Crystal record: CrMoP8 (C2)

This crystal was derived from CrP4 (C2/c) by replacing 50% of the Cr by Ti in an ordered pattern, then replacing Ti by Mo.

Method
Our DFT code relaxed the cell in r2SCAN, with our DFT code's soft PAW datasets, plane waves to 500 eV, Gaussian smearing of 0.1 eV. A copy was also relaxed with PBEsol (our DFT code) and the machine-learned potential PET-OMat-S.

Computing times, on virtual CPUs of a shared AMD EPYC server
Method | k-points | One run
r2SCAN (our DFT code) | 7×7×6 | 95 s on 1 CPU
r2SCAN (GPAW) | 7×7×6 | not given
PBEsol (our DFT code) | 7×7×6 | 70 s on 1 CPU
MS-PBEl (VASP) | 7×7×6 | not given
HSE06 (our DFT code) | 7×7×6 | 88 s on 6 CPUs
PET-OMat-S | n/a | under 1 s on 1 CPU
PBEsol+DMFT (w2dynamics) | 8×6×8 | not given
One run is the wall time to compute the 10-atom cell from scratch, at fixed geometry with those k-points, plus any analysis of its bands, orbitals and charges, which differs between methods. DMFT's k-points and times are for primitive cells, which can have fewer atoms, and one run covers its bands and all the iterations of its loop.

The properties listed below are for a state with no moment on Cr. The formation energy's elemental references include orthorhombic P. The density of states is a broadened average over interpolated bands, and can be 20% or more from the value at the Fermi level itself.

Structure
The crystal is monoclinic (C2). Its primitive cell in POSCAR format:
CrMoP8
1.0
2.631 -5.4776 -0.0012
2.631 5.4776 -0.0012
-2.0523 0 5.4254
P Mo Cr
8 1 1
Direct
0.9456 0.5073 0.3101
0.0546 0.5017 0.6894
0.4927 0.0544 0.1899
0.4983 0.9454 0.8106
0.816 0.6296 0.8259
0.1855 0.3649 0.1869
0.3704 0.184 0.6741
0.6351 0.8145 0.3131
0.9408 0.0592 0.75
0.0609 0.9391 0.25

Stability
At 0 K, PET-OMat-S finds no imaginary vibration in a supercell of 80 atoms.

Properties
Property | Method and value
Formation energy (eV/atom) | r2SCAN gives −0.325, PBEsol gives −0.385, PET-OMat-S gives −0.315
Volume per atom (Å³) | r2SCAN gives 15.64, PBEsol gives 15.23, PET-OMat-S gives 15.65
Bulk modulus (GPa) | PET-OMat-S gives 122
Density of states at E_F (states/eV per atom) | r2SCAN gives 0.10, PBEsol gives 0.13

It has no band gap in r2SCAN, and the states at the Fermi level are mainly Cr d and Mo d. Dynamical mean-field theory (PBEsol+DMFT in w2dynamics; U = 4.5 eV and J = 0.7 eV on Cr d; U = 3.2 eV and J = 0.53 eV on Mo d; a static U of 2 eV on P p) describes the paramagnet at 600 K. Such results depend on U and J, and some true Mott insulators stay metals. The paramagnet is a Fermi liquid. It has a mass enhancement of 1.1 and no large unscreened d moment.